Relaxed structures: Sn2Si3C5

In Sn2Si3C5, every Sn atom was replaced by Ge or Pb. Each began in the structure of Sn2Si3C5, and the atoms and the lattice relaxed within its symmetry.

Ge2Si3C5 (P3m1), relaxed in PBE (GPAW):
{"group": "P3m1", "cell": {"a": 3.167, "c": 12.964}, "sites": [["C", "1a", 0, 0, 0.5583], ["C", "1a", 0, 0, 0.9483], ["C", "1b", "1/3", "2/3", 0.3493], ["C", "1c", "2/3", "1/3", 0.1412], ["C", "1c", "2/3", "1/3", 0.7529], ["Ge", "1a", 0, 0, 0.4029], ["Ge", "1b", "1/3", "2/3", 0.1955], ["Si", "1a", 0, 0, 0.8008], ["Si", "1c", "2/3", "1/3", 0.6054], ["Si", "1c", "2/3", "1/3", 0.9955]]}

Pb2Si3C5 (P3m1), held on the lattice of Sn2Si3C5, relaxed in PBE (GPAW):
{"group": "P3m1", "cell": {"a": 3.299, "c": 13.59}, "sites": [["C", "1a", 0, 0, 0.5827], ["C", "1a", 0, 0, 0.94], ["C", "1b", "1/3", "2/3", 0.3454], ["C", "1c", "2/3", "1/3", 0.115], ["C", "1c", "2/3", "1/3", 0.7598], ["Pb", "1a", 0, 0, 0.4162], ["Pb", "1b", "1/3", "2/3", 0.1854], ["Si", "1a", 0, 0, 0.8023], ["Si", "1c", "2/3", "1/3", 0.6219], ["Si", "1c", "2/3", "1/3", 0.9814]]}
